Triclinic C24H12Cl6 from first principles

This crystal was built from C24H12F6 (P-1) by replacing F by Cl.

How was it computed?
We optimised the atoms and lattice with plane-wave rVV10 in our DFT code, keeping the symmetry. We then ran the hybrid HSE06+D3(BJ) (VASP) on the result.

Computing times, on virtual CPUs of a shared AMD EPYC server
Method | k-points | One run
rVV10 (our DFT code) | 2×2×2 | 49 s on 4 CPUs
r2SCAN+D3(BJ) (VASP) | 2×2×2 | not given
TASK (VASP) | 2×2×2 | not given
DD-RSH-CAM (VASP) | 1×1×1 | not given
HSE06+D3(BJ) (VASP) | 2×2×2 | not given
One run is the wall time to compute the 84-atom cell from scratch, at fixed geometry with those k-points, plus any analysis of its bands, orbitals and charges, which differs between methods. One run of DD-RSH-CAM (VASP) leaves out the run for its permittivity. Semilocal runs correct the energies, forces and stresses of HSE06+D3(BJ) (VASP) for a coarse k-mesh, and a single run's time leaves them out.

An atom moved by 0.9 Å as the cell relaxed, so its bonds may not be those that it was built with. The last rVV10 run on this cell left a force of 0.07 eV/Å, so it isn't at rest in the electronic state that this run found. The formation energy's elemental references include diamond-cubic C. The HSE06+D3(BJ) k-mesh is coarse, which can put its gap about 0.05 eV off.

Where are the atoms?
The crystal is triclinic (P-1). Its primitive cell in extended XYZ format, in Å:
84
Lattice="10.0486 0.8782 0.2312 1.4695 10.3595 0.4989 3.2582 0.7357 10.3842" pbc="T T T"
H 8.617 7.844 4.081
H 6.16 4.13 7.034
H 9.735 8.027 8.894
H 5.042 3.946 2.22
H 1.403 2.004 3.732
H 13.374 9.969 7.383
H 2.321 0.594 1.898
H 12.455 11.379 9.216
H 3.859 1.138 4.294
H 10.917 10.836 6.821
H 4.731 0.969 9.177
H 10.045 11.005 1.938
H 11.089 6.686 7.366
H 3.688 5.287 3.748
H 3.005 2.879 5.751
H 11.772 9.094 5.363
H 6.264 2.369 10.127
H 8.513 9.605 0.987
H 3.44 2.801 8.215
H 11.336 9.172 2.9
H 1.791 5.496 1.214
H 12.985 6.477 9.901
H 5.966 4.814 9.774
H 8.81 7.159 1.34
C 6.762 9.266 5.54
C 8.014 2.707 5.574
C 7.89 8.537 6.009
C 6.886 3.436 5.105
C 8.758 7.808 5.152
C 6.018 4.166 5.962
C 6.121 9.021 4.185
C 8.655 2.953 6.93
C 6.238 10.297 6.374
C 8.538 1.676 4.74
C 6.495 10.252 7.803
C 8.282 1.721 3.311
C 7.309 9.205 8.324
C 7.468 2.768 2.791
C 11.054 5.547 3.859
C 3.722 6.427 7.255
C 8.196 8.546 7.434
C 6.58 3.428 3.68
C 10.569 6.271 4.716
C 4.208 5.703 6.399
C 1.545 3.847 2.599
C 13.231 8.126 8.515
C 9.834 7.073 5.628
C 4.942 4.9 5.486
C 9.402 7.904 7.867
C 5.374 4.07 3.247
C 7.249 8.821 9.792
C 7.528 3.152 1.322
C 1.704 2.455 2.786
C 13.072 9.519 8.329
C 2.217 1.668 1.755
C 12.559 10.306 9.359
C 4.007 1.035 5.363
C 10.769 10.938 5.751
C 4.501 0.946 8.117
C 10.275 11.027 2.997
C 10.183 7.172 7.01
C 4.593 4.801 4.104
C 3.531 2.029 6.184
C 11.246 9.944 4.93
C 2.586 2.249 0.536
C 12.19 9.725 10.578
C 3.783 1.987 7.577
C 10.993 9.986 3.537
C 1.912 4.424 1.361
C 12.865 7.55 9.753
C 2.427 3.625 0.341
C 12.349 8.348 10.774
Cl 4.297 9.136 4.286
Cl 10.479 2.837 6.828
Cl 8.407 9.828 10.793
Cl 6.37 2.146 0.322
Cl 6.745 10.276 2.99
Cl 8.031 1.697 8.125
Cl 6.366 7.397 3.446
Cl 8.41 4.577 7.668
Cl 7.647 7.08 10.1
Cl 7.129 4.894 1.014
Cl 5.587 8.999 10.497
Cl 9.189 2.974 0.617

What does the calculation predict?
Method | Band gap (eV) | Formation energy (eV/atom) | Volume per atom (Å³) | Bulk modulus (GPa)
rVV10 | 1.41 | −0.037 | 12.59 | 11
HSE06+D3(BJ) | 2.11 | n/a | n/a | n/a

In rVV10 the gap is nearly direct; the valence edge is mainly C p; the conduction edge is mainly C p. The hybrid DD-RSH-CAM in the program VASP disagrees on the band gap, giving 3.12 eV.

What is known of its stability?
At 0 K, rVV10 finds no imaginary vibration at the zone centre.